Relaxed structures: Cs2Pb2STe2

In Cs2Pb2STe2, a fraction x of the Cs atoms was replaced by Rb. Every composition used one cell of 7 atoms with 2 of these sites, and the atoms and the lattice relaxed.

Cs2Pb2STe2 (C2/m), relaxed in vdW-DF3-opt2 (Quantum ESPRESSO):
{"group": "C2/m", "cell": {"a": 15.253, "b": 5.301, "c": 8.568, "beta": 120.61}, "sites": [["Cs", "4i", 0.0506, 0.5, 0.3062], ["Pb", "4i", 0.1968, 0, 0.0884], ["S", "2a", 0, 0, 0], ["Te", "4i", 0.1804, 0, 0.7049]]}

Cs2Pb2STe2 (C2/m), relaxed in TPSS (VASP):
{"group": "C2/m", "cell": {"a": 15.791, "b": 5.298, "c": 9.007, "beta": 121.04}, "sites": [["Cs", "4i", 0.0548, 0.5, 0.3075], ["Pb", "4i", 0.1928, 0, 0.081], ["S", "2a", 0, 0, 0], ["Te", "4i", 0.1809, 0, 0.7211]]}

Cs2Pb2STe2 (C2/m), relaxed in LDA (SIESTA) (doubtful: it relaxed to a cell whose proportions differ from the given one's by over 8%):
{"group": "C2/m", "cell": {"a": 14.884, "b": 4.937, "c": 8.902, "beta": 122.04}, "sites": [["Cs", "4i", 0.0579, 0.5, 0.3092], ["Pb", "4i", 0.1988, 0, 0.0788], ["S", "2a", 0, 0, 0], ["Te", "4i", 0.1742, 0, 0.6914]]}

CsRbPb2STe2 (Cm), relaxed in PBEsol (our DFT code):
{"group": "Cm", "cell": {"a": 15.519, "b": 5.114, "c": 8.562, "beta": 121.18}, "sites": [["Cs", "2a", 0.0532, 0.5, 0.3077], ["Pb", "2a", 0.1946, 0, 0.0847], ["Pb", "2a", 0.3089, 0.5, 0.9199], ["Rb", "2a", 0.4375, 0, 0.6917], ["S", "2a", 0.4988, 0.5, 0.9858], ["Te", "2a", 0.1831, 0, 0.7089], ["Te", "2a", 0.3239, 0.5, 0.3013]]}

CsRbPb2STe2 (Cm), relaxed in vdW-DF3-opt2 (Quantum ESPRESSO):
{"group": "Cm", "cell": {"a": 15.433, "b": 5.16, "c": 8.47, "beta": 120.47}, "sites": [["Cs", "2a", 0.0491, 0.5, 0.3054], ["Pb", "2a", 0.1959, 0, 0.0889], ["Pb", "2a", 0.3075, 0.5, 0.917], ["Rb", "2a", 0.4418, 0, 0.6924], ["S", "2a", 0.4985, 0.5, 0.9841], ["Te", "2a", 0.1828, 0, 0.7028], ["Te", "2a", 0.3245, 0.5, 0.3093]]}

CsRbPb2STe2 (Cm), relaxed in TPSS (VASP):
{"group": "Cm", "cell": {"a": 15.93, "b": 5.194, "c": 8.855, "beta": 121.12}, "sites": [["Cs", "2a", 0.0543, 0.5, 0.309], ["Pb", "2a", 0.1923, 0, 0.0798], ["Pb", "2a", 0.3111, 0.5, 0.9234], ["Rb", "2a", 0.4364, 0, 0.6925], ["S", "2a", 0.4988, 0.5, 0.9863], ["Te", "2a", 0.1859, 0, 0.7165], ["Te", "2a", 0.3212, 0.5, 0.2924]]}

Rb2Pb2STe2 (C2/m), relaxed in PBEsol (our DFT code):
{"group": "C2/m", "cell": {"a": 16.063, "b": 4.839, "c": 8.465, "beta": 121.2}, "sites": [["Pb", "4i", 0.1916, 0, 0.284], ["Rb", "4i", 0.0392, 0.5, 0.7767], ["S", "2a", 0, 0, 0], ["Te", "4i", 0.159, 0, 0.6084]]}

Rb2Pb2STe2 (C2/m), relaxed in vdW-DF3-opt2 (Quantum ESPRESSO):
{"group": "C2/m", "cell": {"a": 16.159, "b": 4.899, "c": 8.265, "beta": 120.62}, "sites": [["Pb", "4i", 0.1914, 0, 0.1018], ["Rb", "4i", 0.0387, 0.5, 0.3023], ["S", "2a", 0, 0, 0], ["Te", "4i", 0.1625, 0, 0.7012]]}

Rb2Pb2STe2 (C2/m), relaxed in LDA (SIESTA):
{"group": "C2/m", "cell": {"a": 15.785, "b": 4.725, "c": 8.068, "beta": 119.34}, "sites": [["Pb", "4i", 0.1929, 0, 0.2727], ["Rb", "4i", 0.0319, 0.5, 0.7648], ["S", "2a", 0, 0, 0], ["Te", "4i", 0.155, 0, 0.6085]]}
